Computed properties of K2SrMg2S4 (C2/m)

This crystal was built from K2SrZn2S4 (C2/m) by replacing Zn by Mg.

Method
The geometry is from HSE06 (our DFT code, 420 eV cutoff) under symmetry constraints. Single-point runs followed with TASK (GPAW). Values from r2SCAN (our DFT code) and the machine-learned potential MACE-MPA-0 follow a separate relaxation.

Computing times, on virtual CPUs of a shared Intel Xeon server
Method | k-points | One run
HSE06 (our DFT code) | 4×2×4 | 3.8 min on 1 CPU
r2SCAN (our DFT code) | 7×4×7 | 3.5 min on 1 CPU
TASK (GPAW) | 7×4×7 | not given
SCAN0 (VASP) | 4×2×4 | not given
MACE-MPA-0 | n/a | under 1 s on 1 CPU
One run is the wall time to compute the 9-atom cell from scratch, at fixed geometry with those k-points, plus any analysis of its bands, orbitals and charges, which differs between methods. Semilocal runs correct the energies, forces and stresses of HSE06 (our DFT code) for a coarse k-mesh, and a single run's time leaves them out.

The formation energy's elemental references include the S8 molecule. TASK is a meta-GGA for band gaps, whose exchange depends strongly on the kinetic energy density, with LDA correlation. The HSE06 k-mesh is coarse, which can put its gap about 0.05 eV off.

Structure
The crystal is monoclinic (C2/m). Its primitive cell in fractional coordinates:
a, b, c = 4.161, 7.95, 8.328 Å; α, β, γ = 112.01°, 104.47°, 90°
S 0.2119 0.1632 0.4238
S 0.7881 0.8368 0.5762
S 0.4775 0.2408 0.955
S 0.5225 0.7592 0.045
K 0.1172 0.5439 0.2344
K 0.8828 0.4561 0.7656
Mg 0.3266 0.0246 0.6531
Mg 0.6734 0.9754 0.3469
Sr 0 0 0

Properties
Band gap (eV): HSE06 gives 3.49, r2SCAN gives 3.06, TASK gives 5.02
Formation energy (eV/atom): HSE06 gives −1.628, r2SCAN gives −1.745, MACE-MPA-0 gives −1.498
Volume per atom (Å³): HSE06 gives 27.33, r2SCAN gives 27.09, MACE-MPA-0 gives 28.01
Bulk modulus (GPa): MACE-MPA-0 gives 22
Harmonic-mean electron mass (m_e): r2SCAN gives 0.336
Harmonic-mean hole mass (m_e): r2SCAN gives 1.09
Shear modulus (GPa): MACE-MPA-0 gives 12
Debye temperature from elasticity (K): MACE-MPA-0 gives 249

In HSE06 the gap is indirect. Local-orbital PBEsol in the program CP2K has no result, as its relaxation didn't settle in 14 steps.

Stability
At 0 K, HSE06 finds no imaginary vibration at the zone centre.